Relaxed structures: Cu2SiSe3

One point defect at a time was put into Cu2SiSe3: Se-on-Cu antisite; Se vacancy (next to 3 Cu and 1 Si); Ar interstitial. The perfect cell has 30 atoms. Its lattice was held, and the atoms relaxed.

Cu2SiSe3 (Imm2), relaxed in LDA (SIESTA):
{"group": "Imm2", "cell": {"a": 3.899, "b": 11.426, "c": 5.428}, "sites": [["Cu", "4d", 0, 0.3362, 0.0023], ["Se", "2b", 0, 0.5, 0.7317], ["Se", "4d", 0, 0.1686, 0.7432], ["Si", "2a", 0, 0, 0.9665]]}

A neutral Se-on-Cu antisite in Cu2SiSe3 (Imm2), 30-atom cell, relaxed in r2SCAN (our DFT code):
30
Lattice="-5.8327 -5.7745 -2.7676 5.8327 -5.7745 2.7676 -7.7769 0 5.5351" pbc="T T T"
Se -4.039 -5.837 -1.469
Cu -3.669 -3.874 -0.145
Cu -3.944 -7.741 0.019
Cu -0.05 -7.734 -0.005
Se -7.529 -3.895 1.023
Se 1.944 -7.7 1.261
Se -1.981 -7.631 1.305
Se 2.003 -3.862 1.313
Se -5.905 -7.595 1.362
Se -1.802 -3.831 1.353
Se -5.062 -3.888 1.774
Si -6.559 -5.571 2.172
Si 1.993 -5.806 2.484
Cu -6.022 -9.653 2.602
Si -1.936 -5.787 2.564
Si -9.908 -5.793 2.687
Cu -1.977 -1.882 2.704
Cu -5.725 -1.75 2.756
Se 0.082 -5.77 3.917
Se 3.856 -5.786 3.899
Se -3.651 -5.84 4.021
Se -7.82 -9.651 4.128
Se -7.93 -5.789 4.079
Se -7.705 -1.943 4.054
Se -4.253 -9.687 4.2
Se -3.857 -1.872 4.208
Cu -3.855 -3.943 5.437
Cu -3.853 -7.679 5.497
Cu -7.691 -3.84 5.48
Si -2.029 -5.827 8.041

A neutral Se-on-Cu antisite in Cu2SiSe3 (Imm2), 30-atom cell, relaxed in PBEsol (our DFT code):
30
Lattice="-5.8382 -5.7342 -2.73 5.8382 -5.7342 2.73 -7.7843 0 5.4599" pbc="T T T"
Se -4.003 -5.836 -1.461
Cu -3.558 -3.843 -0.293
Cu -0.155 -7.696 0.023
Cu -3.954 -7.69 0.066
Se -7.381 -4.025 1.072
Se 1.89 -7.63 1.176
Se -5.932 -7.565 1.304
Se -1.817 -3.779 1.31
Se 1.978 -3.802 1.303
Se -2.036 -7.684 1.385
Se -4.971 -3.669 1.577
Si -6.149 -5.536 2.383
Si 1.933 -5.76 2.458
Si -2.041 -5.745 2.509
Cu -5.997 -9.545 2.602
Si -9.835 -5.743 2.653
Cu -2.007 -1.831 2.651
Cu -5.757 -1.703 2.738
Se -3.921 -5.808 3.941
Se -0.032 -5.695 3.884
Se 3.814 -5.694 3.885
Se -7.848 -9.576 4.043
Se -7.757 -1.955 3.964
Se -4.167 -9.61 4.102
Se -7.875 -5.786 4.076
Se -3.867 -1.887 4.13
Cu -3.893 -7.641 5.413
Cu -3.896 -3.927 5.371
Cu -7.696 -3.838 5.395
Si -2.05 -5.794 7.942

A neutral Se vacancy (next to 3 Cu and 1 Si) in Cu2SiSe3 (Imm2), 30-atom cell, relaxed in r2SCAN (our DFT code):
29
Lattice="-5.8327 -5.7745 -2.7676 5.8327 -5.7745 2.7676 -7.7769 0 5.5351" pbc="T T T"
Se -4.009 -5.757 -1.571
Cu -3.866 -7.639 -0.05
Cu -4.048 -3.791 -0.029
Se -1.978 -3.81 1.237
Se -1.868 -7.682 1.295
Se -5.897 -7.639 1.275
Se 2.164 -7.631 1.291
Se 1.961 -3.823 1.266
Se -5.91 -3.703 1.533
Si -5.803 -5.739 2.512
Si -1.892 -5.725 2.473
Si 1.957 -5.724 2.54
Si -9.797 -5.729 2.603
Cu -2.101 -1.847 2.698
Cu -5.706 -9.569 2.754
Cu -1.95 -9.646 2.768
Cu -6.562 -2.043 3.685
Se -3.817 -5.818 3.917
Se 3.884 -5.735 3.941
Se -7.74 -9.805 4.012
Se -7.77 -5.835 3.991
Se 0.026 -5.75 3.951
Se -4.128 -1.826 4.075
Se -3.821 -9.502 4.315
Cu -7.776 -3.873 5.385
Cu -3.845 -3.876 5.383
Cu -7.652 -7.827 5.461
Cu -3.162 -7.817 6.461
Si -1.936 -6.14 7.731

A neutral Se vacancy (next to 3 Cu and 1 Si) in Cu2SiSe3 (Imm2), 30-atom cell, relaxed in PBEsol (our DFT code):
29
Lattice="-5.8382 -5.7342 -2.73 5.8382 -5.7342 2.73 -7.7843 0 5.4599" pbc="T T T"
Se -4.026 -5.715 -1.525
Cu -3.871 -7.587 -0.033
Cu -4.043 -3.76 -0.012
Se -1.97 -3.762 1.204
Se 1.945 -3.77 1.226
Se -1.869 -7.659 1.271
Se -5.909 -7.615 1.251
Se 2.171 -7.603 1.252
Se -5.911 -3.662 1.512
Si -5.814 -5.713 2.511
Si -1.884 -5.688 2.456
Si 1.953 -5.687 2.509
Si -9.806 -5.695 2.594
Cu -1.941 -9.589 2.742
Cu -5.724 -9.512 2.734
Cu -2.113 -1.837 2.675
Cu -6.548 -2.044 3.537
Se -3.806 -5.799 3.917
Se 3.896 -5.703 3.899
Se -7.748 -9.74 3.966
Se -7.78 -5.76 3.987
Se 0.026 -5.734 3.953
Se -4.135 -1.839 4.014
Se -3.819 -9.418 4.241
Cu -7.789 -3.668 5.247
Cu -3.848 -3.849 5.336
Cu -7.657 -7.761 5.393
Cu -3.182 -7.774 6.253
Si -1.941 -6.164 7.616

A neutral Se vacancy (next to 3 Cu and 1 Si) in Cu2SiSe3 (Imm2), 30-atom cell, relaxed in LDA (SIESTA):
29
Lattice="-5.8483 -5.7128 -2.7141 5.8483 -5.7128 2.7141 -7.7977 0 5.4281" pbc="T T T"
Se -4.031 -5.711 -1.486
Cu -3.876 -7.577 0.01
Cu -4.029 -3.744 -0.001
Se 2.183 -7.603 1.21
Se -1.937 -3.753 1.185
Se 1.887 -3.745 1.212
Se -1.858 -7.682 1.274
Se -5.942 -7.611 1.258
Se -5.891 -3.668 1.516
Si -1.876 -5.695 2.457
Si 1.94 -5.691 2.485
Si -9.813 -5.677 2.624
Si -5.845 -5.722 2.559
Cu -1.907 -9.605 2.742
Cu -2.145 -1.853 2.675
Cu -5.756 -9.491 2.75
Cu -6.524 -1.949 3.324
Se 3.895 -5.718 3.866
Se -7.771 -9.772 3.978
Se -3.782 -5.8 3.971
Se 0.011 -5.76 3.997
Se -7.798 -5.654 4.046
Se -4.138 -1.852 4.018
Se -3.816 -9.397 4.189
Si -7.796 -0.564 4.864
Cu -7.814 -3.236 5.073
Cu -7.665 -7.742 5.349
Cu -3.873 -3.829 5.377
Cu -3.2 -7.658 5.987

A neutral Ar interstitial in Cu2SiSe3 (Imm2), 30-atom cell, relaxed in r2SCAN (our DFT code):
31
Lattice="-5.8327 -5.7745 -2.7676 5.8327 -5.7745 2.7676 -7.7769 0 5.5351" pbc="T T T"
Se -3.867 -5.682 -1.522
Cu -3.885 -7.607 -0.088
Cu -3.892 -3.7 -0.145
Cu 0.068 -4.366 0.214
Se -5.863 -3.788 1.24
Se -1.983 -3.795 1.244
Se -5.83 -7.677 1.267
Se -1.96 -7.61 1.29
Se 1.85 -7.52 1.254
Se 2.092 -3.773 1.278
Si -5.889 -5.715 2.362
Si -1.996 -5.653 2.447
Si -9.743 -5.758 2.526
Si 2.011 -5.633 2.496
Cu -1.868 -1.846 2.608
Cu -5.793 -9.594 2.723
Cu -2.038 -9.576 2.692
Cu -5.845 -2.667 3.415
Se -4.098 -5.674 3.777
Se 0.164 -5.528 3.819
Se -7.786 -5.842 3.897
Se -7.797 -9.727 3.996
Se 3.89 -5.678 4.001
Se -3.789 -1.822 4.01
Se -3.926 -9.587 4.196
Ar -1.934 -7.195 4.741
Se -7.738 -2.127 4.762
Cu -3.891 -3.841 5.282
Cu -7.857 -7.757 5.371
Cu -3.862 -8.389 6.309
Si -1.931 -5.75 8.15

A neutral Ar interstitial in Cu2SiSe3 (Imm2), 30-atom cell, relaxed in PBEsol (our DFT code):
31
Lattice="-5.8382 -5.7342 -2.73 5.8382 -5.7342 2.73 -7.7843 0 5.4599" pbc="T T T"
Se -3.883 -5.622 -1.505
Cu -3.882 -3.646 -0.157
Cu -3.89 -7.53 -0.088
Cu 0.085 -4.44 0.275
Se -1.924 -11.37 1.237
Se -5.835 -7.644 1.222
Se 1.872 -7.455 1.186
Se -1.975 -3.778 1.208
Se -5.856 -3.697 1.21
Se 2.104 -3.714 1.242
Se -1.966 -7.577 1.256
Si -5.907 -5.656 2.305
Si -9.764 -5.692 2.473
Si -2 -5.628 2.455
Si 2.039 -5.58 2.467
Cu -1.867 -1.853 2.565
Cu -5.801 -9.535 2.681
Cu -2.027 -9.494 2.674
Cu -5.867 -2.75 3.446
Se -4.131 -5.678 3.741
Se -7.799 -5.808 3.826
Se 0.189 -5.53 3.79
Se -7.825 -9.613 3.889
Se -3.822 -1.785 3.878
Se -3.924 -9.459 4.118
Ar -1.938 -7.063 4.761
Se -7.751 -2.171 4.759
Cu -3.914 -3.789 5.149
Cu -7.867 -7.69 5.303
Cu -3.861 -8.405 6.288
Si -1.939 -5.7 8.01
